Orthorhombic CaFeRhP2 from first principles

CaFeRhP2 was modelled from CaMnRhP2 (I-4m2) by replacing Mn by Fe, then rearranging the Fe and Rh atoms into a pattern of space group F222.

Method
We optimised the atoms and lattice with plane-wave r2SCAN in VASP, keeping the symmetry. For comparison we relaxed it with PBEsol (VASP) and the machine-learned potential PET-OMat-S.

Computing times, on virtual CPUs of a shared Intel Xeon server
Method | k-points | One run
r2SCAN (VASP) | 7×7×7 | not given
r2SCAN (GPAW) | 7×7×7 | 25 min on 8 CPUs
PBEsol (VASP) | 7×7×7 | not given
r2SCAN-L (VASP) | 7×7×7 | not given
PET-OMat-S | n/a | under 1 s on 1 CPU
PBEsol+DMFT (w2dynamics) | 8×8×8 | not given
One run is the wall time to compute the 15-atom cell from scratch, at fixed geometry with those k-points, plus any analysis of its bands, orbitals and charges, which differs between methods. DMFT's k-points and times are for primitive cells, which can have fewer atoms, and one run covers its bands and all the iterations of its loop.

The properties listed below are for a state with no moment on Fe. The formation energy's elemental references include orthorhombic P. The density of states is a broadened average over interpolated bands, and can be 20% or more from the value at the Fermi level itself.

Properties
Method | Formation energy (eV/atom) | Volume per atom (Å³) | Bulk modulus (GPa) | Density of states within 0.4 eV of E_F (states/eV per atom)
r2SCAN | −0.890 | 14.99 | n/a | 0.45
PBEsol | −0.991 | 14.57 | n/a | 0.53
PET-OMat-S | −0.909 | 15.40 | 70 | n/a

It has no band gap in r2SCAN, and the states at the Fermi level are mainly Fe d and Rh d. Dynamical mean-field theory (PBEsol+DMFT in w2dynamics; U = 6.6 eV and J = 0.82 eV on Fe d; U = 4.5 eV and J = 0.67 eV on Rh d; a static U of 2 eV on P p) describes the paramagnet at 600 K. Such results depend on U and J, and some true Mott insulators stay metals. The paramagnet is a Fermi liquid. It has a mass enhancement of 1.3 and no large unscreened d moment.

Stability
At 0 K, PET-OMat-S finds no imaginary vibration in a supercell of 60 atoms. In r2SCAN another ordering, of space group C2, lies 6 meV/atom lower.

Structure
The crystal is orthorhombic (F222). Its primitive cell in extended XYZ format, in Å:
15
Lattice="-3.9037 -3.9037 0 1.9519 1.9519 4.93 -7.792 3.8882 0" pbc="T T T"
P 0 0 3.672
P -3.801 0.084 3.64
P -3.991 3.804 3.64
P -5.756 2.04 1.29
P -1.952 -1.952 1.258
P -5.94 -2.055 1.29
Ca 0 0 0
Ca -3.906 0.003 0
Ca -7.789 -0.018 0
Fe -5.851 3.899 2.465
Fe -1.941 -0.011 2.465
Fe -3.896 1.944 2.465
Rh -5.848 -0.008 2.465
Rh -7.793 1.938 2.465
Rh -3.902 -1.953 2.465